Relaxed structures: W2S3Se

In W2S3Se, one S atom in 12 (site 1 of 3) was replaced by F, Cl or Sb. All runs used one cell of 24 atoms, in which the atoms and the lattice relaxed.

F substituting for S (site 1 of 3) in W2S3Se (R3m), 1 in 12, spin-polarized, relaxed in PBE+D3(BJ) (GPAW) (doubtful):
{"group": "R3m", "cell": {"a": 6.334, "c": 36.692}, "sites": [["F", "3a", 0, 0, 0.7937], ["S", "3a", 0, 0, 0.2881], ["S", "3a", 0, 0, 0.878], ["S", "9b", 0.0077, 0.5039, 0.8768], ["S", "9b", 0.1668, 0.3335, 0.6214], ["S", "9b", 0.1671, 0.3343, 0.1253], ["Se", "3a", 0, 0, 0.3778], ["Se", "9b", 0.0009, 0.5005, 0.3779], ["W", "3a", 0, 0, 0.5015], ["W", "3a", 0, 0, 0.9973], ["W", "9b", 0.0086, 0.5043, 0.5013], ["W", "9b", 0.1668, 0.3336, 0.3305]]}

Cl substituting for S (site 1 of 3) in W2S3Se (R3m), 1 in 12, spin-polarized, relaxed in PBE+D3(BJ) (VASP):
{"group": "R3m", "cell": {"a": 6.37, "c": 36.926}, "sites": [["Cl", "3a", 0, 0, 0.7886], ["S", "3a", 0, 0, 0.2882], ["S", "3a", 0, 0, 0.877], ["S", "9b", 0.0034, 0.5017, 0.8779], ["S", "9b", 0.1668, 0.3335, 0.6216], ["S", "9b", 0.167, 0.334, 0.1262], ["Se", "3a", 0, 0, 0.3772], ["Se", "9b", 0.1667, 0.3334, 0.7105], ["W", "3a", 0, 0, 0.5021], ["W", "3a", 0, 0, 0.9969], ["W", "9b", 0.0002, 0.5001, 0.9969], ["W", "9b", 0.1684, 0.3368, 0.8355]]}

Sb substituting for S (site 1 of 3) in W2S3Se (R3m), 1 in 12, relaxed in PBE+D3(BJ) (VASP):
{"group": "R3m", "cell": {"a": 6.425, "c": 36.821}, "sites": [["S", "3a", 0, 0, 0.2881], ["S", "3a", 0, 0, 0.8775], ["S", "9b", 0.0023, 0.5012, 0.2876], ["S", "9b", 0.1667, 0.3335, 0.1281], ["S", "9b", 0.1682, 0.3363, 0.2122], ["Sb", "3a", 0, 0, 0.7829], ["Se", "3a", 0, 0, 0.3768], ["Se", "9b", 0.1689, 0.3379, 0.7094], ["W", "3a", 0, 0, 0.5034], ["W", "3a", 0, 0, 0.9951], ["W", "9b", 0.1668, 0.3337, 0.3297], ["W", "9b", 0.1688, 0.3375, 0.8371]]}
